Relaxed structures from a DFT study of interstitial Au in GaAs (F-43m)

They can include metastable forms and reference structures, such as a clean host or a free molecule. Learned potentials proposed many of the starting structures, and made any amorphous part.

A periodic cell (As27AuGa27, charge +1), relaxed in HSE06:
55
Lattice="-8.502 0 8.502 0 8.502 8.502 -8.502 8.502 0" pbc="T T T"
Ga -2.715 2.704 0.049
Ga -5.646 5.657 0.045
Ga -0.037 2.705 2.723
Ga -11.223 8.505 2.727
Ga -5.656 2.834 2.844
Ga -2.841 5.661 2.846
Ga -8.484 5.655 2.854
Ga -5.664 8.486 2.854
As -9.921 9.902 4.249
As -4.252 4.252 4.258
As -7.082 7.079 4.263
Ga -5.662 0.035 5.66
Ga -8.492 2.839 5.672
Ga -2.838 2.834 5.658
Ga -5.669 5.663 5.674
Ga -0.041 5.665 5.651
Ga -8.493 8.503 5.658
Ga -2.85 8.49 5.669
Ga -5.746 11.182 5.745
Ga -11.173 5.751 5.76
As -7.086 4.255 7.088
As -4.26 7.082 7.086
As -12.753 9.936 7.084
As -9.937 12.755 7.078
As -9.877 7.176 7.174
As -7.163 9.9 7.166
Ga -5.668 2.838 8.491
Ga -8.505 5.65 8.504
Ga -2.85 5.657 8.487
Ga -5.654 8.507 8.495
Ga -8.548 11.385 8.549
Ga -11.369 8.553 8.551
As -9.918 4.247 9.928
As -12.748 7.09 9.943
As -7.175 7.179 9.874
As -15.552 9.86 9.873
As -4.244 9.901 9.931
As -12.785 12.776 9.91
As -7.075 12.752 9.941
As -9.864 15.532 9.87
As -9.967 9.979 9.965
Ga -5.762 5.753 11.171
Ga -8.551 8.555 11.367
Ga -11.389 11.392 11.388
As -15.762 12.719 12.648
As -12.707 15.734 12.691
As -9.939 7.094 12.753
As -12.778 9.91 12.782
As -7.085 9.937 12.756
As -9.909 12.774 12.787
Au -13.492 13.467 13.504
As -15.53 15.525 15.539
As -9.866 9.859 15.562
As -12.647 12.703 15.773
Ga -16.943 16.932 16.95

A periodic cell (As27AuGa27, net moment 1 μB), relaxed in HSE06:
55
Lattice="-8.502 0 8.502 0 8.502 8.502 -8.502 8.502 0" pbc="T T T"
Ga -2.78 2.778 0.016
Ga -5.664 5.667 0.02
Ga -2.781 0.018 2.786
Ga -5.665 2.837 2.84
Ga -0.014 2.78 2.786
Ga -8.468 5.669 2.832
Ga -2.836 5.674 2.839
Ga -5.67 8.48 2.841
As -9.922 9.923 4.245
As -4.251 4.258 4.253
As -7.09 7.091 4.265
Ga -5.658 0.018 5.659
Ga -8.482 2.835 5.668
Ga -2.839 2.838 5.666
Ga -5.671 5.672 5.673
Ga -0.019 5.667 5.666
Ga -11.2 5.752 5.736
Ga -8.519 8.504 5.663
Ga -2.838 8.483 5.673
Ga -5.784 11.166 5.784
As -7.09 4.262 7.092
As -4.263 7.093 7.093
As -12.757 9.925 7.081
As -9.922 12.758 7.078
As -9.893 7.165 7.174
As -7.199 9.868 7.204
Ga -5.666 2.835 8.481
Ga -8.509 5.654 8.514
Ga -2.828 5.671 8.47
Ga -5.659 8.502 8.524
Ga -11.354 8.565 8.561
Ga -8.574 11.362 8.575
As -12.775 12.79 9.849
As -9.923 4.244 9.927
As -12.755 7.089 9.925
As -7.167 7.16 9.903
As -15.565 9.896 9.898
As -4.241 9.921 9.925
As -7.076 12.757 9.924
As -9.891 15.567 9.896
As -10.002 10.003 10.005
Ga -5.726 5.745 11.203
Ga -8.559 8.564 11.356
Ga -11.459 11.454 11.459
As -15.705 12.728 12.724
As -12.72 15.697 12.723
As -9.923 7.09 12.76
As -12.799 9.866 12.802
As -7.08 9.925 12.759
As -9.853 12.793 12.782
Au -13.116 13.047 13.125
As -9.892 9.894 15.57
As -15.556 15.561 15.559
As -12.719 12.726 15.71
Ga -16.971 16.973 16.977

A periodic cell (As27AuGa27, charge -1), relaxed in HSE06:
55
Lattice="-8.502 0 8.502 0 8.502 8.502 -8.502 8.502 0" pbc="T T T"
Ga -5.694 2.9 2.846
Ga -2.852 0.073 2.873
Ga -8.483 11.355 2.876
Au -8.709 6.247 3.378
As -4.239 4.276 4.288
As -9.887 9.931 4.298
As -6.837 7.269 4.452
Ga -5.655 0.051 5.702
Ga -8.492 2.879 5.7
Ga -8.426 8.549 5.716
Ga -11.299 11.367 5.686
Ga -11.363 5.721 5.755
Ga -5.599 5.693 5.753
As -7.064 4.284 7.12
As -9.883 7.13 7.106
As -4.181 7.105 7.147
As -6.991 9.927 7.098
As -12.72 9.958 7.125
As -9.861 12.759 7.09
Ga -8.476 0.05 8.527
Ga -11.314 2.866 8.548
Ga -14.161 5.705 8.541
Ga -8.481 5.708 8.531
Ga -11.302 8.513 8.535
Ga -5.607 8.521 8.544
Ga -8.368 11.318 8.485
Ga -14.168 11.361 8.545
Ga -11.297 14.185 8.546
As -9.885 9.939 9.921
As -7.049 12.811 9.928
As -9.955 15.756 9.916
As -9.889 4.286 9.959
As -12.73 7.117 9.952
As -7.061 7.127 9.952
As -15.562 9.939 9.967
As -4.252 9.983 9.973
As -12.776 12.778 9.967
Ga -9.559 13.065 10.242
Ga -11.321 5.698 11.376
Ga -8.492 8.537 11.357
Ga -14.093 8.572 11.383
Ga -11.314 11.36 11.377
Ga -14.172 14.2 11.374
As -9.892 7.119 12.786
As -12.698 9.958 12.806
As -7.079 9.963 12.779
As -15.56 12.776 12.789
As -12.75 15.627 12.791
As -9.981 12.776 12.908
Ga -11.295 8.534 14.225
Ga -14.114 11.372 14.203
Ga -16.979 14.191 14.188
As -9.881 9.965 15.63
As -15.571 15.623 15.612
As -12.74 12.802 15.659

A periodic cell (As27AuGa27, charge +1), relaxed in DD-RSH-CAM:
55
Lattice="-8.502 0 8.502 0 8.502 8.502 -8.502 8.502 0" pbc="T T T"
Ga -5.642 5.653 0.042
Ga -2.711 2.7 0.051
Ga -0.039 2.701 2.72
Ga -11.219 8.506 2.723
Ga -5.656 2.834 2.845
Ga -2.841 5.661 2.846
Ga -8.485 5.653 2.855
Ga -5.663 8.486 2.855
As -4.253 4.252 4.258
As -7.081 7.078 4.263
As -9.922 9.902 4.25
Ga -0.038 5.66 5.647
Ga -5.658 0.033 5.657
Ga -8.493 2.84 5.671
Ga -2.838 2.834 5.658
Ga -5.669 5.663 5.673
Ga -8.492 8.502 5.657
Ga -2.851 8.491 5.668
Ga -11.172 5.759 5.767
Ga -5.753 11.184 5.752
As -7.085 4.255 7.088
As -4.259 7.081 7.085
As -12.754 9.936 7.083
As -9.936 12.755 7.077
As -9.872 7.183 7.182
As -7.17 9.896 7.172
Ga -5.667 2.839 8.492
Ga -8.505 5.647 8.504
Ga -2.851 5.656 8.488
Ga -5.653 8.507 8.495
Ga -11.371 8.555 8.553
Ga -8.55 11.386 8.552
As -9.919 4.248 9.929
As -12.749 7.089 9.942
As -7.183 7.187 9.869
As -15.55 9.857 9.87
As -4.245 9.902 9.932
As -12.788 12.78 9.915
As -7.075 12.752 9.941
As -9.861 15.53 9.867
As -9.97 9.982 9.968
Ga -5.769 5.761 11.17
Ga -8.553 8.558 11.369
Ga -11.392 11.394 11.391
As -15.759 12.712 12.642
As -12.701 15.733 12.685
As -9.939 7.093 12.754
As -12.782 9.915 12.785
As -7.084 9.937 12.757
As -9.915 12.778 12.79
Au -13.493 13.47 13.505
As -15.525 15.519 15.534
As -9.864 9.856 15.56
As -12.641 12.696 15.769
Ga -16.939 16.928 16.946

A periodic cell (As27AuGa27, net moment 1 μB), relaxed in DD-RSH-CAM:
55
Lattice="-8.502 0 8.502 0 8.502 8.502 -8.502 8.502 0" pbc="T T T"
Ga -2.778 2.777 0.017
Ga -5.661 5.665 0.018
Ga -2.78 0.017 2.785
Ga -5.664 2.837 2.84
Ga -0.014 2.778 2.784
Ga -8.469 5.668 2.833
Ga -2.836 5.674 2.839
Ga -5.668 8.48 2.842
As -9.922 9.923 4.246
As -4.252 4.258 4.253
As -7.09 7.092 4.265
Ga -5.657 0.016 5.657
Ga -8.483 2.835 5.668
Ga -2.839 2.838 5.665
Ga -5.67 5.672 5.673
Ga -0.017 5.665 5.663
Ga -11.199 5.758 5.745
Ga -8.519 8.504 5.662
Ga -2.839 8.483 5.672
Ga -5.79 11.167 5.791
As -7.09 4.262 7.091
As -4.263 7.094 7.093
As -12.757 9.925 7.081
As -9.921 12.758 7.076
As -9.889 7.171 7.181
As -7.206 9.865 7.211
Ga -5.666 2.835 8.482
Ga -8.509 5.652 8.514
Ga -2.828 5.671 8.47
Ga -5.659 8.502 8.524
Ga -11.356 8.568 8.563
Ga -8.577 11.364 8.577
As -9.923 4.245 9.928
As -12.754 7.089 9.925
As -7.174 7.167 9.9
As -15.564 9.895 9.897
As -4.242 9.922 9.925
As -12.776 12.792 9.854
As -7.075 12.757 9.923
As -9.89 15.566 9.895
As -10.003 10.004 10.006
Ga -5.734 5.751 11.202
Ga -8.561 8.567 11.358
Ga -11.454 11.449 11.454
As -15.701 12.725 12.721
As -12.718 15.693 12.721
As -9.923 7.09 12.759
As -12.801 9.872 12.804
As -7.08 9.926 12.76
As -9.858 12.794 12.783
Au -13.108 13.041 13.117
As -9.891 9.893 15.569
As -15.554 15.559 15.557
As -12.716 12.723 15.706
Ga -16.969 16.971 16.975

A periodic cell (As27AuGa27, charge -1), relaxed in DD-RSH-CAM:
55
Lattice="-8.502 0 8.502 0 8.502 8.502 -8.502 8.502 0" pbc="T T T"
Ga -5.698 2.902 2.848
Ga -2.852 0.07 2.871
Ga -8.484 11.353 2.876
Au -8.707 6.257 3.385
As -4.237 4.274 4.287
As -9.887 9.929 4.299
As -6.825 7.271 4.457
Ga -5.654 0.052 5.702
Ga -8.492 2.878 5.697
Ga -8.423 8.549 5.716
Ga -11.297 11.367 5.688
Ga -11.363 5.719 5.753
Ga -5.596 5.687 5.755
As -7.066 4.283 7.12
As -9.882 7.13 7.103
As -4.182 7.106 7.145
As -6.987 9.927 7.097
As -12.719 9.959 7.126
As -9.857 12.758 7.094
Ga -11.312 2.865 8.549
Ga -14.163 5.708 8.542
Ga -8.482 5.708 8.531
Ga -16.976 8.549 8.526
Ga -11.3 8.513 8.534
Ga -5.605 8.52 8.545
Ga -8.362 11.319 8.487
Ga -14.168 11.361 8.545
Ga -11.303 14.183 8.542
As -12.728 7.117 9.95
As -9.884 9.945 9.919
As -7.057 12.822 9.937
As -9.957 15.75 9.91
As -9.889 4.286 9.96
As -7.062 7.128 9.951
As -15.563 9.939 9.965
As -4.254 9.986 9.974
As -12.778 12.779 9.969
Ga -9.562 13.068 10.245
Ga -11.321 5.698 11.376
Ga -8.494 8.538 11.355
Ga -14.092 8.572 11.379
Ga -11.321 11.354 11.377
Ga -14.174 14.2 11.374
As -9.893 7.12 12.785
As -12.701 9.954 12.808
As -7.08 9.962 12.778
As -15.561 12.775 12.789
As -12.75 15.627 12.79
As -9.984 12.771 12.9
Ga -11.294 8.533 14.226
Ga -14.113 11.373 14.202
Ga -16.98 14.191 14.187
As -9.88 9.966 15.63
As -15.57 15.623 15.609
As -12.74 12.802 15.661

A periodic cell (As27AuGa27, net moment 1 μB), relaxed in DD-RSH-CAM:
55
Lattice="-8.502 0 8.502 0 8.502 8.502 -8.502 8.502 0" pbc="T T T"
Ga -5.646 2.834 2.843
Ga -0.011 2.85 2.845
Au -9.555 7.373 3.896
As -4.245 4.254 4.26
As -6.966 7.055 4.288
As -9.951 10.025 4.286
Ga -11.218 5.781 5.55
Ga -2.883 2.851 5.721
Ga -5.651 5.611 5.724
Ga -8.425 8.592 5.805
As -7.103 4.225 7.113
As -9.889 7.126 7.146
As -4.242 7.079 7.081
As -12.777 9.898 7.114
As -6.989 10.005 7.115
As -9.924 12.757 7.082
Ga -11.314 2.899 8.443
Ga -14.095 5.696 8.427
Ga -2.884 5.612 8.488
Ga -8.502 5.669 8.521
Ga -11.337 8.502 8.536
Ga -5.656 8.486 8.495
Ga -14.199 11.303 8.537
Ga -8.508 11.338 8.485
As -4.27 10.001 9.83
As -6.959 12.699 9.798
As -9.951 15.559 9.805
As -9.912 4.258 9.924
As -12.749 7.089 9.929
As -7.079 7.096 9.914
As -9.905 9.926 9.914
As -12.775 12.729 9.942
As -15.617 9.891 9.952
Ga -8.379 14.001 11.214
Ga -11.33 5.671 11.34
Ga -5.688 5.669 11.338
Ga -14.152 8.499 11.343
Ga -8.497 8.506 11.334
Ga -2.968 8.585 11.27
Ga -11.328 11.314 11.336
As -7.077 9.928 12.741
As -9.867 12.706 12.705
As -15.591 12.759 12.748
As -12.818 15.626 12.73
As -9.917 7.092 12.752
As -12.747 9.923 12.752
Ga -14.109 11.402 14.15
Ga -8.505 5.672 14.165
Ga -11.331 8.508 14.168
Ga -5.701 8.505 14.176
Ga -8.498 11.317 14.165
As -12.666 12.838 15.503
As -9.913 9.925 15.583
As -15.596 15.592 15.585
Ga -8.507 8.499 16.987

A periodic cell (As27AuGa27, net moment 1 μB), relaxed in r2SCAN:
55
Lattice="-8.502 0 8.502 0 8.502 8.502 -8.502 8.502 0" pbc="T T T"
Ga -5.648 2.833 2.837
Ga -2.833 5.67 2.843
Au -9.547 7.375 3.887
As -4.25 4.245 4.26
As -6.95 7.057 4.288
As -9.95 10.038 4.287
Ga -11.202 5.796 5.534
Ga -2.884 2.855 5.723
Ga -5.645 5.612 5.724
Ga -0.009 5.671 5.667
Ga -8.441 8.579 5.796
As -7.095 4.226 7.112
As -4.25 7.081 7.09
As -12.778 9.904 7.115
As -7.004 9.991 7.101
As -9.923 12.749 7.088
As -9.89 7.122 7.161
Ga -11.319 2.897 8.444
Ga -14.096 5.692 8.428
Ga -2.884 5.613 8.482
Ga -8.499 5.666 8.524
Ga -11.338 8.507 8.536
Ga -5.659 8.496 8.497
Ga -14.201 11.303 8.539
Ga -8.5 11.337 8.485
As -4.258 9.987 9.845
As -6.972 12.709 9.811
As -9.95 15.561 9.789
As -9.918 4.261 9.926
As -12.745 7.087 9.926
As -7.076 7.096 9.913
As -9.904 9.928 9.912
As -12.774 12.729 9.935
As -15.619 9.889 9.955
Ga -8.389 14.006 11.224
Ga -8.512 2.858 11.347
Ga -5.691 5.665 11.335
Ga -14.145 8.502 11.341
Ga -8.495 8.51 11.329
Ga -2.958 8.574 11.284
Ga -11.331 11.314 11.332
As -7.075 9.928 12.74
As -9.868 12.689 12.706
As -12.831 15.624 12.728
As -9.915 7.094 12.75
As -12.744 9.924 12.754
As -15.593 12.762 12.754
Ga -11.335 8.504 14.17
Ga -5.701 8.508 14.177
Ga -8.493 11.315 14.167
Ga -14.111 11.401 14.154
As -12.659 12.844 15.495
As -9.916 9.924 15.58
As -15.594 15.59 15.581
Ga -8.505 8.502 16.98
